Relaxed structures: ScGaAl2O6

A uniaxial stress strained ScGaAl2O6 along [0001]. Positive strain is tensile. The atoms and the rest of the lattice relaxed, so that the only stress is the imposed one.

ScGaAl2O6 (P-3m1), -3% uniaxial strain along [0001], relaxed in r2SCAN (VASP):
{"group": "P-3m1", "cell": {"a": 3.167, "c": 11.309}, "sites": [["Al", "2d", "1/3", "2/3", 0.2529], ["Ga", "1b", 0, 0, 0.5], ["O", "2c", 0, 0, 0.2524], ["O", "2d", "1/3", "2/3", 0.09], ["O", "2d", "1/3", "2/3", 0.4179], ["Sc", "1a", 0, 0, 0]]}

ScGaAl2O6 (P-3m1), -3% uniaxial strain along [0001], relaxed in PBEsol (VASP):
{"group": "P-3m1", "cell": {"a": 3.173, "c": 11.29}, "sites": [["Al", "2d", "1/3", "2/3", 0.2522], ["Ga", "1b", 0, 0, 0.5], ["O", "2c", 0, 0, 0.2515], ["O", "2d", "1/3", "2/3", 0.0888], ["O", "2d", "1/3", "2/3", 0.4179], ["Sc", "1a", 0, 0, 0]]}

ScGaAl2O6 (P-3m1), -1.5% uniaxial strain along [0001], relaxed in r2SCAN (VASP):
{"group": "P-3m1", "cell": {"a": 3.153, "c": 11.484}, "sites": [["Al", "2d", "1/3", "2/3", 0.2531], ["Ga", "1b", 0, 0, 0.5], ["O", "2c", 0, 0, 0.2527], ["O", "2d", "1/3", "2/3", 0.0906], ["O", "2d", "1/3", "2/3", 0.4174], ["Sc", "1a", 0, 0, 0]]}

ScGaAl2O6 (P-3m1), -1.5% uniaxial strain along [0001], relaxed in PBEsol (VASP):
{"group": "P-3m1", "cell": {"a": 3.158, "c": 11.465}, "sites": [["Al", "2d", "1/3", "2/3", 0.2524], ["Ga", "1b", 0, 0, 0.5], ["O", "2c", 0, 0, 0.2518], ["O", "2d", "1/3", "2/3", 0.0895], ["O", "2d", "1/3", "2/3", 0.4174], ["Sc", "1a", 0, 0, 0]]}

ScGaAl2O6 (P-3m1), +1.5% uniaxial strain along [0001], relaxed in r2SCAN (VASP):
{"group": "P-3m1", "cell": {"a": 3.129, "c": 11.834}, "sites": [["Al", "2d", "1/3", "2/3", 0.2534], ["Ga", "1b", 0, 0, 0.5], ["O", "2c", 0, 0, 0.2532], ["O", "2d", "1/3", "2/3", 0.0916], ["O", "2d", "1/3", "2/3", 0.4168], ["Sc", "1a", 0, 0, 0]]}

ScGaAl2O6 (P-3m1), +1.5% uniaxial strain along [0001], relaxed in PBEsol (VASP):
{"group": "P-3m1", "cell": {"a": 3.134, "c": 11.814}, "sites": [["Al", "2d", "1/3", "2/3", 0.2526], ["Ga", "1b", 0, 0, 0.5], ["O", "2c", 0, 0, 0.2524], ["O", "2d", "1/3", "2/3", 0.0905], ["O", "2d", "1/3", "2/3", 0.4166], ["Sc", "1a", 0, 0, 0]]}

ScGaAl2O6 (P-3m1), +3% uniaxial strain along [0001], relaxed in r2SCAN (VASP):
{"group": "P-3m1", "cell": {"a": 3.119, "c": 12.009}, "sites": [["Al", "2d", "1/3", "2/3", 0.2535], ["Ga", "1b", 0, 0, 0.5], ["O", "2c", 0, 0, 0.2534], ["O", "2d", "1/3", "2/3", 0.0918], ["O", "2d", "1/3", "2/3", 0.4166], ["Sc", "1a", 0, 0, 0]]}

ScGaAl2O6 (P-3m1), +3% uniaxial strain along [0001], relaxed in PBEsol (VASP):
{"group": "P-3m1", "cell": {"a": 3.124, "c": 11.989}, "sites": [["Al", "2d", "1/3", "2/3", 0.2527], ["Ga", "1b", 0, 0, 0.5], ["O", "2c", 0, 0, 0.2526], ["O", "2d", "1/3", "2/3", 0.0908], ["O", "2d", "1/3", "2/3", 0.4164], ["Sc", "1a", 0, 0, 0]]}

ScGaAl2O6 (P-3m1), +3% uniaxial strain along [0001], other dimensions held, relaxed in r2SCAN (VASP):
{"group": "P-3m1", "cell": {"a": 3.14, "c": 12.009}, "sites": [["Al", "2d", "1/3", "2/3", 0.2534], ["Ga", "1b", 0, 0, 0.5], ["O", "2c", 0, 0, 0.2532], ["O", "2d", "1/3", "2/3", 0.0915], ["O", "2d", "1/3", "2/3", 0.4167], ["Sc", "1a", 0, 0, 0]]}

ScGaAl2O6 (P-3m1), +3% uniaxial strain along [0001], other dimensions held, relaxed in PBEsol (VASP):
{"group": "P-3m1", "cell": {"a": 3.146, "c": 11.989}, "sites": [["Al", "2d", "1/3", "2/3", 0.2526], ["Ga", "1b", 0, 0, 0.5], ["O", "2c", 0, 0, 0.2524], ["O", "2d", "1/3", "2/3", 0.0904], ["O", "2d", "1/3", "2/3", 0.4165], ["Sc", "1a", 0, 0, 0]]}
